CdAu2GeS2Se2 (C2)

CdAu2GeS2Se2 was built from CaAu2GeS2Se2 (C2) by replacing Ca by Cd.

How was it computed?
We optimised the atoms and lattice with plane-wave r2SCAN in our DFT code, keeping the symmetry. We then ran the hybrid HSE06 (VASP) on the result. For comparison we relaxed it with PBEsol (our DFT code).

Computing times, on virtual CPUs of a shared AMD EPYC server
Method | k-points | One run
r2SCAN (our DFT code) | 4×4×5 | 1.7 min on 1 CPU
PBEsol (our DFT code) | 4×4×5 | 52 s on 1 CPU
r2SCAN+D3(BJ) (VASP) | 4×4×5 | not given
rMGGAC (VASP) | 4×4×5 | not given
HSE12 (our DFT code) | 3×3×3 | 91 s on 1 CPU
HSE06 (VASP) | 3×3×3 | not given
One run is the wall time to compute the 8-atom cell from scratch, at fixed geometry with those k-points, plus any analysis of its bands, orbitals and charges, which differs between methods.

The formation energy's elemental references include the S8 molecule.

What does the calculation predict?
Property | Method and value
Band gap (eV) | r2SCAN gives 1.43, HSE06 gives 2.05, PBEsol gives 0.76
Formation energy (eV/atom) | r2SCAN gives −0.363, PBEsol gives −0.250
Volume per atom (Å³) | r2SCAN gives 25.53, PBEsol gives 24.01
Mean static permittivity | r2SCAN gives 8.2
Bulk modulus (GPa) | PBEsol gives 19
Harmonic-mean electron mass (m_e) | r2SCAN gives 0.543, PBEsol gives 0.412

In r2SCAN the gap is direct; the valence edge is mainly Au d and Au s. The machine-learned potential MACE-MPA-0 has no result, as it relaxes the crystal to another structure.

What is known of its stability?
At 0 K, r2SCAN finds no imaginary vibration at the zone centre.

Where are the atoms?
{"space_group": "C2 (No. 5)", "abc_angstrom": [11.501, 6.632, 6.476], "angles": [90, 124.2, 90], "sites": [["S", "4c", 0.1305, 0.722, 0.328], ["Cd", "2a", 0, 0.0054, 0], ["Ge", "2a", 0, 0.5124, 0], ["Se", "4c", 0.3508, 0.7906, 0.0459], ["Au", "2b", 0, 0.2725, 0.5], ["Au", "2b", 0, 0.7323, 0.5]]}

Cd has 2 S at 2.59 and 2 Se at 2.68 Å; Ge has 2 S at 2.26 and 2 Se at 2.40 Å.